Computed properties of TaNbCo3Ag (R3m)

TaNbCo3Ag was built from TaNbCo3Cu (R3m; itself made from TaCo2 by substitution) by replacing Cu by Ag.

How was it computed?
Structure relaxed by r2SCAN in our DFT code. Relaxed separately: the hybrid HSE06 (our DFT code), PBEsol (our DFT code) and the machine-learned potential SevenNet-l3i5.

Computing times, on virtual CPUs of a shared AMD EPYC server
Method | k-points | One run
r2SCAN (our DFT code) | 9×9×9 | 85 s on 1 CPU
r2SCAN (VASP) | 9×9×9 | not given
PBEsol (our DFT code) | 9×9×9 | 56 s on 1 CPU
r2SCAN (our DFT code, second run) | 9×9×9 | 68 s on 1 CPU
HSE06 (our DFT code) | 7×7×7 | 97 s on 4 CPUs
SevenNet-l3i5 | n/a | under 1 s on 1 CPU
One run is the wall time to compute the 6-atom cell from scratch, at fixed geometry with those k-points, plus any analysis of its bands, orbitals and charges, which differs between methods.

A machine-learned potential finds that this structure, once disturbed, distorts and gains at least 12 meV per atom. The properties listed below are for a state with no moment on Co. HSE06 tends to make a metal's bands too wide and its moments too large, so a GGA is often nearer to measurement. The density of states is a broadened average over interpolated bands, and can be 20% or more from the value at the Fermi level itself.

Where are the atoms?
The crystal is trigonal (R3m). Its primitive cell in fractional coordinates:
a, b, c = 4.891, 4.891, 4.891 Å; α, β, γ = 59.54°, 59.54°, 59.54°
Co 0.6217 0.1169 0.6217
Co 0.1169 0.6217 0.6217
Co 0.6217 0.6217 0.1169
Ag 0.6188 0.6188 0.6188
Nb 0.257 0.257 0.257
Ta 0.0138 0.0138 0.0138

What does the calculation predict?
Formation energy (eV/atom): r2SCAN gives 0.315, HSE06 gives 0.616, PBEsol gives 0.130, SevenNet-l3i5 gives 0.095
Volume per atom (Å³): r2SCAN gives 13.64, HSE06 gives 13.75, PBEsol gives 13.45, SevenNet-l3i5 gives 14.31
Bulk modulus (GPa): SevenNet-l3i5 gives 154
Density of states at E_F (states/eV per atom): r2SCAN gives 1.07, HSE06 gives 0.34, PBEsol gives 1.21
Highest phonon at Γ (cm⁻¹): r2SCAN gives 377, HSE06 gives 376, PBEsol gives 384, SevenNet-l3i5 gives 353

It has no band gap in r2SCAN. It has none in HSE06 either.

What is known of its stability?
At 0 K, r2SCAN finds it unstable, with imaginary vibration at the zone centre (down to 99i cm⁻¹). In r2SCAN it is unstable against its elements.